Relaxed structures: In3Ga3PAs5

In In3Ga3PAs5, one In atom in 6 (next to 2 As and 2 P) was replaced by Si, Cd or Sn. All runs used one cell of 24 atoms, in which the atoms and the lattice relaxed.

In3Ga3PAs5 (Pmm2), relaxed in WC (GPAW):
{"group": "Pmm2", "cell": {"a": 4.135, "b": 12.38, "c": 5.871}, "sites": [["As", "1b", 0, 0.5, 0.23], ["As", "2g", 0, 0.1633, 0.2318], ["As", "2h", 0.5, 0.3306, 0.7682], ["Ga", "1d", 0.5, 0.5, 0.9972], ["Ga", "2h", 0.5, 0.1609, 0.9979], ["In", "1a", 0, 0, 0.5143], ["In", "2g", 0, 0.3321, 0.4976], ["P", "1c", 0.5, 0, 0.7677]]}

Si substituting for In (next to 2 As and 2 P) in In3Ga3PAs5 (Pmm2), 1 in 6, relaxed in r2SCAN (VASP):
{"group": "Amm2", "cell": {"a": 12.433, "b": 8.232, "c": 11.601}, "sites": [["As", "2b", 0.5, 0, 0.3846], ["As", "2b", 0.5, 0, 0.8809], ["As", "4c", 0.149, 0, 0.8796], ["As", "4c", 0.1639, 0, 0.3838], ["As", "8f", 0.3293, 0.2486, 0.1118], ["Ga", "4e", 0.5, 0.2487, 0.9995], ["Ga", "8f", 0.157, 0.2453, 0.5036], ["In", "2a", 0, 0, 0.2457], ["In", "4c", 0.3273, 0, 0.7495], ["In", "4c", 0.3329, 0, 0.2502], ["P", "4d", 0, 0.2298, 0.6278], ["Si", "2a", 0, 0, 0.7469]]}

Si substituting for In (next to 2 As and 2 P) in In3Ga3PAs5 (Pmm2), 1 in 6, relaxed in PBEsol (VASP):
{"group": "Amm2", "cell": {"a": 12.412, "b": 8.212, "c": 11.56}, "sites": [["As", "2b", 0.5, 0, 0.3847], ["As", "2b", 0.5, 0, 0.8804], ["As", "4c", 0.1493, 0, 0.8801], ["As", "4c", 0.1639, 0, 0.3836], ["As", "8f", 0.3291, 0.2485, 0.1117], ["Ga", "4e", 0.5, 0.2486, 0.9995], ["Ga", "8f", 0.1568, 0.2453, 0.5036], ["In", "2a", 0, 0, 0.2453], ["In", "4c", 0.327, 0, 0.7496], ["In", "4c", 0.333, 0, 0.2503], ["P", "4d", 0, 0.2303, 0.6276], ["Si", "2a", 0, 0, 0.7469]]}

Si substituting for In (next to 2 As and 2 P) in In3Ga3PAs5 (Pmm2), 1 in 6, relaxed in WC (GPAW):
{"group": "Amm2", "cell": {"a": 12.44, "b": 8.226, "c": 11.574}, "sites": [["As", "2b", 0.5, 0, 0.3838], ["As", "2b", 0.5, 0, 0.8795], ["As", "4c", 0.1495, 0, 0.8795], ["As", "4c", 0.1641, 0, 0.3827], ["As", "8f", 0.3293, 0.2486, 0.1125], ["Ga", "4e", 0.5, 0.2485, 0.9995], ["Ga", "8f", 0.1572, 0.2455, 0.5035], ["In", "2a", 0, 0, 0.2455], ["In", "4c", 0.327, 0, 0.7497], ["In", "4c", 0.3331, 0, 0.2502], ["P", "4d", 0, 0.2304, 0.6285], ["Si", "2a", 0, 0, 0.7471]]}

Cd substituting for In (next to 2 As and 2 P) in In3Ga3PAs5 (Pmm2), 1 in 6, relaxed in r2SCAN (VASP):
{"group": "Amm2", "cell": {"a": 12.242, "b": 8.24, "c": 11.886}, "sites": [["As", "2b", 0.5, 0, 0.3864], ["As", "2b", 0.5, 0, 0.8866], ["As", "4c", 0.1612, 0, 0.885], ["As", "4c", 0.162, 0, 0.386], ["As", "8f", 0.3303, 0.2499, 0.6157], ["Cd", "2a", 0, 0, 0.738], ["Ga", "4e", 0.5, 0.25, 0.5023], ["Ga", "8f", 0.159, 0.2468, 0.0009], ["In", "2a", 0, 0, 0.2402], ["In", "4c", 0.3299, 0, 0.7516], ["In", "4c", 0.3308, 0, 0.252], ["P", "4d", 0, 0.2496, 0.1144]]}

Cd substituting for In (next to 2 As and 2 P) in In3Ga3PAs5 (Pmm2), 1 in 6, relaxed in PBEsol (VASP):
{"group": "Amm2", "cell": {"a": 12.205, "b": 8.221, "c": 11.843}, "sites": [["As", "2b", 0.5, 0, 0.3863], ["As", "2b", 0.5, 0, 0.8866], ["As", "4c", 0.16, 0, 0.8847], ["As", "4c", 0.1616, 0, 0.3858], ["As", "8f", 0.33, 0.2496, 0.6158], ["Cd", "2a", 0, 0, 0.7378], ["Ga", "4e", 0.5, 0.2499, 0.5023], ["Ga", "8f", 0.1587, 0.2472, 0.0008], ["In", "2a", 0, 0, 0.2393], ["In", "4c", 0.3296, 0, 0.752], ["In", "4c", 0.3307, 0, 0.2518], ["P", "4d", 0, 0.2492, 0.6152]]}

Cd substituting for In (next to 2 As and 2 P) in In3Ga3PAs5 (Pmm2), 1 in 6, relaxed in WC (GPAW):
{"group": "Amm2", "cell": {"a": 12.245, "b": 8.239, "c": 11.837}, "sites": [["As", "2b", 0.5, 0, 0.3855], ["As", "2b", 0.5, 0, 0.8857], ["As", "4c", 0.16, 0, 0.8834], ["As", "4c", 0.1617, 0, 0.385], ["As", "8f", 0.3301, 0.2496, 0.6166], ["Cd", "2a", 0, 0, 0.7377], ["Ga", "4e", 0.5, 0.2499, 0.5024], ["Ga", "8f", 0.1592, 0.247, 0.0006], ["In", "2a", 0, 0, 0.2395], ["In", "4c", 0.3297, 0, 0.7522], ["In", "4c", 0.3307, 0, 0.252], ["P", "4d", 0, 0.2491, 0.6164]]}

Sn substituting for In (next to 2 As and 2 P) in In3Ga3PAs5 (Pmm2), 1 in 6, relaxed in r2SCAN (VASP):
{"group": "Amm2", "cell": {"a": 12.519, "b": 8.278, "c": 11.79}, "sites": [["As", "2b", 0.5, 0, 0.385], ["As", "2b", 0.5, 0, 0.8849], ["As", "4c", 0.1642, 0, 0.3838], ["As", "4c", 0.1649, 0, 0.8858], ["As", "8f", 0.3312, 0.2494, 0.1143], ["Ga", "4e", 0.5, 0.2499, 0.5008], ["Ga", "8f", 0.1622, 0.2468, 0.5026], ["In", "2a", 0, 0, 0.246], ["In", "4c", 0.3333, 0, 0.2512], ["In", "4c", 0.3338, 0, 0.7499], ["P", "4d", 0, 0.2491, 0.114], ["Sn", "2a", 0, 0, 0.7456]]}

Sn substituting for In (next to 2 As and 2 P) in In3Ga3PAs5 (Pmm2), 1 in 6, relaxed in PBEsol (VASP):
{"group": "Amm2", "cell": {"a": 12.494, "b": 8.257, "c": 11.738}, "sites": [["As", "2b", 0.5, 0, 0.3851], ["As", "2b", 0.5, 0, 0.8842], ["As", "4c", 0.1642, 0, 0.384], ["As", "4c", 0.165, 0, 0.8858], ["As", "8f", 0.3311, 0.2488, 0.1141], ["Ga", "4e", 0.5, 0.2498, 0.0005], ["Ga", "8f", 0.1618, 0.2471, 0.5029], ["In", "2a", 0, 0, 0.2464], ["In", "4c", 0.3332, 0, 0.2516], ["In", "4c", 0.3336, 0, 0.7493], ["P", "4d", 0, 0.2487, 0.1142], ["Sn", "2a", 0, 0, 0.7454]]}

Sn substituting for In (next to 2 As and 2 P) in In3Ga3PAs5 (Pmm2), 1 in 6, relaxed in WC (GPAW):
{"group": "Amm2", "cell": {"a": 12.523, "b": 8.272, "c": 11.743}, "sites": [["As", "2b", 0.5, 0, 0.3842], ["As", "2b", 0.5, 0, 0.8835], ["As", "4c", 0.1643, 0, 0.383], ["As", "4c", 0.1651, 0, 0.8851], ["As", "8f", 0.3313, 0.249, 0.1148], ["Ga", "4e", 0.5, 0.2499, 0.0005], ["Ga", "8f", 0.1623, 0.2469, 0.5028], ["In", "2a", 0, 0, 0.2464], ["In", "4c", 0.3332, 0, 0.2514], ["In", "4c", 0.3336, 0, 0.7495], ["P", "4d", 0, 0.2488, 0.1153], ["Sn", "2a", 0, 0, 0.7457]]}
